Relaxed structures: InAl3PAs3

In InAl3PAs3, every P atom was replaced by N or Sb. Each began in the structure of InAl3PAs3, and the atoms and the lattice relaxed within its symmetry.

InAl3PAs3 (P3m1), relaxed in LDA (GPAW):
{"group": "P3m1", "cell": {"a": 4.003, "c": 13.202}, "sites": [["Al", "1b", "1/3", "2/3", 0.4986], ["Al", "1c", "2/3", "1/3", 0.2516], ["Al", "1c", "2/3", "1/3", 0.7448], ["As", "1b", "1/3", "2/3", 0.6841], ["As", "1c", "2/3", "1/3", 0.4373], ["As", "1c", "2/3", "1/3", 0.929], ["In", "1b", "1/3", "2/3", 0.0077], ["P", "1b", "1/3", "2/3", 0.1988]]}

InAl3NAs3 (P3m1), unstable to distortion according to a learned potential, relaxed in LDA (GPAW):
{"group": "P3m1", "cell": {"a": 3.821, "c": 12.827}, "sites": [["Al", "1b", "1/3", "2/3", 0.491], ["Al", "1c", "2/3", "1/3", 0.2319], ["Al", "1c", "2/3", "1/3", 0.7513], ["As", "1b", "1/3", "2/3", 0.6816], ["As", "1c", "2/3", "1/3", 0.4218], ["As", "1c", "2/3", "1/3", 0.9403], ["In", "1b", "1/3", "2/3", 0.0337], ["N", "1b", "1/3", "2/3", 0.2005]]}

InAl3SbAs3 (P3m1), relaxed in LDA (GPAW):
{"group": "P3m1", "cell": {"a": 4.123, "c": 13.566}, "sites": [["Al", "1b", "1/3", "2/3", 0.5042], ["Al", "1c", "2/3", "1/3", 0.2677], ["Al", "1c", "2/3", "1/3", 0.7404], ["As", "1b", "1/3", "2/3", 0.6851], ["As", "1c", "2/3", "1/3", 0.4484], ["As", "1c", "2/3", "1/3", 0.9203], ["In", "1b", "1/3", "2/3", 0.9911], ["Sb", "1b", "1/3", "2/3", 0.1948]]}
